Relaxed structures: Al4TeSeS2

Hydrostatic pressure was applied to Al4TeSeS2. The atoms and the lattice relaxed at each pressure.

Al4TeSeS2 (R3m), relaxed in vdW-DF3-opt2 (Quantum ESPRESSO):
{"group": "R3m", "cell": {"a": 3.754, "c": 48.743}, "sites": [["Al", "3a", 0, 0, 0.4495], ["Al", "3a", 0, 0, 0.5025], ["Al", "3a", 0, 0, 0.9446], ["Al", "3a", 0, 0, 0.9977], ["S", "3a", 0, 0, 0.1894], ["S", "3a", 0, 0, 0.6846], ["Se", "3a", 0, 0, 0.5874], ["Te", "3a", 0, 0, 0.0865]]}

Al4TeSeS2 (R3m), relaxed in rev-vdW-DF2 (VASP):
{"group": "R3m", "cell": {"a": 3.755, "c": 48.896}, "sites": [["Al", "3a", 0, 0, 0.0023], ["Al", "3a", 0, 0, 0.0551], ["Al", "3a", 0, 0, 0.4977], ["Al", "3a", 0, 0, 0.5503], ["S", "3a", 0, 0, 0.3156], ["S", "3a", 0, 0, 0.811], ["Se", "3a", 0, 0, 0.4124], ["Te", "3a", 0, 0, 0.9133]]}

Al4TeSeS2 (R3m), relaxed in r2SCAN+rVV10+SOC (our DFT code):
{"group": "R3m", "cell": {"a": 3.743, "c": 49.168}, "sites": [["Al", "3a", 0, 0, 0.4498], ["Al", "3a", 0, 0, 0.5022], ["Al", "3a", 0, 0, 0.945], ["Al", "3a", 0, 0, 0.9975], ["S", "3a", 0, 0, 0.1883], ["S", "3a", 0, 0, 0.6836], ["Se", "3a", 0, 0, 0.5884], ["Te", "3a", 0, 0, 0.0875]]}

Al4TeSeS2 (R3m), at 1 GPa, relaxed in r2SCAN+D3(BJ) (our DFT code):
{"group": "R3m", "cell": {"a": 3.718, "c": 48.055}, "sites": [["Al", "3a", 0, 0, 0.0021], ["Al", "3a", 0, 0, 0.0554], ["Al", "3a", 0, 0, 0.4973], ["Al", "3a", 0, 0, 0.5505], ["S", "3a", 0, 0, 0.3155], ["S", "3a", 0, 0, 0.8107], ["Se", "3a", 0, 0, 0.4125], ["Te", "3a", 0, 0, 0.9135]]}

Al4TeSeS2 (R3m), at 1 GPa, relaxed in rVV10 (our DFT code):
{"group": "R3m", "cell": {"a": 3.777, "c": 47.95}, "sites": [["Al", "3a", 0, 0, 0.0019], ["Al", "3a", 0, 0, 0.0556], ["Al", "3a", 0, 0, 0.4971], ["Al", "3a", 0, 0, 0.5507], ["S", "3a", 0, 0, 0.315], ["S", "3a", 0, 0, 0.8103], ["Se", "3a", 0, 0, 0.4131], ["Te", "3a", 0, 0, 0.914]]}

Al4TeSeS2 (R3m), at 1 GPa, relaxed in vdW-DF3-opt2 (Quantum ESPRESSO):
{"group": "R3m", "cell": {"a": 3.732, "c": 47.839}, "sites": [["Al", "3a", 0, 0, 0.0019], ["Al", "3a", 0, 0, 0.0558], ["Al", "3a", 0, 0, 0.497], ["Al", "3a", 0, 0, 0.5508], ["S", "3a", 0, 0, 0.3145], ["S", "3a", 0, 0, 0.8097], ["Se", "3a", 0, 0, 0.4135], ["Te", "3a", 0, 0, 0.9144]]}

Al4TeSeS2 (R3m), at 1 GPa, relaxed in r2SCAN+rVV10+SOC (our DFT code):
{"group": "R3m", "cell": {"a": 3.723, "c": 48.127}, "sites": [["Al", "3a", 0, 0, 0.0021], ["Al", "3a", 0, 0, 0.0554], ["Al", "3a", 0, 0, 0.4973], ["Al", "3a", 0, 0, 0.5506], ["S", "3a", 0, 0, 0.3154], ["S", "3a", 0, 0, 0.8107], ["Se", "3a", 0, 0, 0.4126], ["Te", "3a", 0, 0, 0.9136]]}

Al4TeSeS2 (R3m), at 1 GPa, relaxed in HSE06+D3(BJ) (our DFT code):
{"group": "R3m", "cell": {"a": 3.678, "c": 47.101}, "sites": [["Al", "3a", 0, 0, 0.449], ["Al", "3a", 0, 0, 0.5028], ["Al", "3a", 0, 0, 0.9444], ["Al", "3a", 0, 0, 0.9985], ["S", "3a", 0, 0, 0.19], ["S", "3a", 0, 0, 0.6857], ["Se", "3a", 0, 0, 0.5866], ["Te", "3a", 0, 0, 0.0853]]}

Al4TeSeS2 (R3m), at 2 GPa, relaxed in r2SCAN+D3(BJ) (our DFT code):
{"group": "R3m", "cell": {"a": 3.7, "c": 47.359}, "sites": [["Al", "3a", 0, 0, 0.0018], ["Al", "3a", 0, 0, 0.0557], ["Al", "3a", 0, 0, 0.497], ["Al", "3a", 0, 0, 0.5508], ["S", "3a", 0, 0, 0.3148], ["S", "3a", 0, 0, 0.8101], ["Se", "3a", 0, 0, 0.4132], ["Te", "3a", 0, 0, 0.9143]]}

Al4TeSeS2 (R3m), at 2 GPa, relaxed in rVV10 (our DFT code):
{"group": "R3m", "cell": {"a": 3.756, "c": 47.318}, "sites": [["Al", "3a", 0, 0, 0.0017], ["Al", "3a", 0, 0, 0.0558], ["Al", "3a", 0, 0, 0.4968], ["Al", "3a", 0, 0, 0.5509], ["S", "3a", 0, 0, 0.3145], ["S", "3a", 0, 0, 0.8097], ["Se", "3a", 0, 0, 0.4137], ["Te", "3a", 0, 0, 0.9147]]}

Al4TeSeS2 (R3m), at 2 GPa, relaxed in vdW-DF3-opt2 (Quantum ESPRESSO):
{"group": "R3m", "cell": {"a": 3.712, "c": 47.201}, "sites": [["Al", "3a", 0, 0, 0.0016], ["Al", "3a", 0, 0, 0.056], ["Al", "3a", 0, 0, 0.4968], ["Al", "3a", 0, 0, 0.551], ["S", "3a", 0, 0, 0.3139], ["S", "3a", 0, 0, 0.8091], ["Se", "3a", 0, 0, 0.4141], ["Te", "3a", 0, 0, 0.9151]]}

Al4TeSeS2 (R3m), at 2 GPa, relaxed in r2SCAN+rVV10+SOC (our DFT code):
{"group": "R3m", "cell": {"a": 3.705, "c": 47.433}, "sites": [["Al", "3a", 0, 0, 0.0018], ["Al", "3a", 0, 0, 0.0557], ["Al", "3a", 0, 0, 0.497], ["Al", "3a", 0, 0, 0.5508], ["S", "3a", 0, 0, 0.3148], ["S", "3a", 0, 0, 0.81], ["Se", "3a", 0, 0, 0.4133], ["Te", "3a", 0, 0, 0.9143]]}

Al4TeSeS2 (R3m), at 2 GPa, relaxed in HSE06+D3(BJ) (our DFT code):
{"group": "R3m", "cell": {"a": 3.66, "c": 46.538}, "sites": [["Al", "3a", 0, 0, 0.0013], ["Al", "3a", 0, 0, 0.0558], ["Al", "3a", 0, 0, 0.4969], ["Al", "3a", 0, 0, 0.5512], ["S", "3a", 0, 0, 0.3138], ["S", "3a", 0, 0, 0.8094], ["Se", "3a", 0, 0, 0.414], ["Te", "3a", 0, 0, 0.9153]]}

Al4TeSeS2 (R3m), at 4 GPa, relaxed in r2SCAN+D3(BJ) (our DFT code):
{"group": "R3m", "cell": {"a": 3.665, "c": 46.401}, "sites": [["Al", "3a", 0, 0, 0.0014], ["Al", "3a", 0, 0, 0.056], ["Al", "3a", 0, 0, 0.4966], ["Al", "3a", 0, 0, 0.5511], ["S", "3a", 0, 0, 0.314], ["S", "3a", 0, 0, 0.8092], ["Se", "3a", 0, 0, 0.4141], ["Te", "3a", 0, 0, 0.9153]]}

Al4TeSeS2 (R3m), at 4 GPa, relaxed in rVV10 (our DFT code):
{"group": "R3m", "cell": {"a": 3.718, "c": 46.428}, "sites": [["Al", "3a", 0, 0, 0.4489], ["Al", "3a", 0, 0, 0.5035], ["Al", "3a", 0, 0, 0.9439], ["Al", "3a", 0, 0, 0.9986], ["S", "3a", 0, 0, 0.1911], ["S", "3a", 0, 0, 0.6863], ["Se", "3a", 0, 0, 0.5854], ["Te", "3a", 0, 0, 0.0844]]}

Al4TeSeS2 (R3m), at 4 GPa, relaxed in vdW-DF3-opt2 (Quantum ESPRESSO):
{"group": "R3m", "cell": {"a": 3.674, "c": 46.308}, "sites": [["Al", "3a", 0, 0, 0.4487], ["Al", "3a", 0, 0, 0.5036], ["Al", "3a", 0, 0, 0.9437], ["Al", "3a", 0, 0, 0.9987], ["S", "3a", 0, 0, 0.1918], ["S", "3a", 0, 0, 0.6869], ["Se", "3a", 0, 0, 0.585], ["Te", "3a", 0, 0, 0.0839]]}

Al4TeSeS2 (R3m), at 4 GPa, relaxed in rev-vdW-DF2 (VASP):
{"group": "R3m", "cell": {"a": 3.675, "c": 46.335}, "sites": [["Al", "3a", 0, 0, 0.4488], ["Al", "3a", 0, 0, 0.5035], ["Al", "3a", 0, 0, 0.9439], ["Al", "3a", 0, 0, 0.9987], ["S", "3a", 0, 0, 0.1915], ["S", "3a", 0, 0, 0.6868], ["Se", "3a", 0, 0, 0.5851], ["Te", "3a", 0, 0, 0.084]]}

Al4TeSeS2 (R3m), at 4 GPa, relaxed in r2SCAN+rVV10+SOC (our DFT code):
{"group": "R3m", "cell": {"a": 3.67, "c": 46.481}, "sites": [["Al", "3a", 0, 0, 0.4489], ["Al", "3a", 0, 0, 0.5034], ["Al", "3a", 0, 0, 0.9439], ["Al", "3a", 0, 0, 0.9986], ["S", "3a", 0, 0, 0.1909], ["S", "3a", 0, 0, 0.6861], ["Se", "3a", 0, 0, 0.5858], ["Te", "3a", 0, 0, 0.0847]]}

Al4TeSeS2 (R3m), at 4 GPa, relaxed in HSE06+D3(BJ) (our DFT code):
{"group": "R3m", "cell": {"a": 3.626, "c": 45.738}, "sites": [["Al", "3a", 0, 0, 0.001], ["Al", "3a", 0, 0, 0.0561], ["Al", "3a", 0, 0, 0.4965], ["Al", "3a", 0, 0, 0.5514], ["S", "3a", 0, 0, 0.3131], ["S", "3a", 0, 0, 0.8086], ["Se", "3a", 0, 0, 0.4148], ["Te", "3a", 0, 0, 0.9162]]}
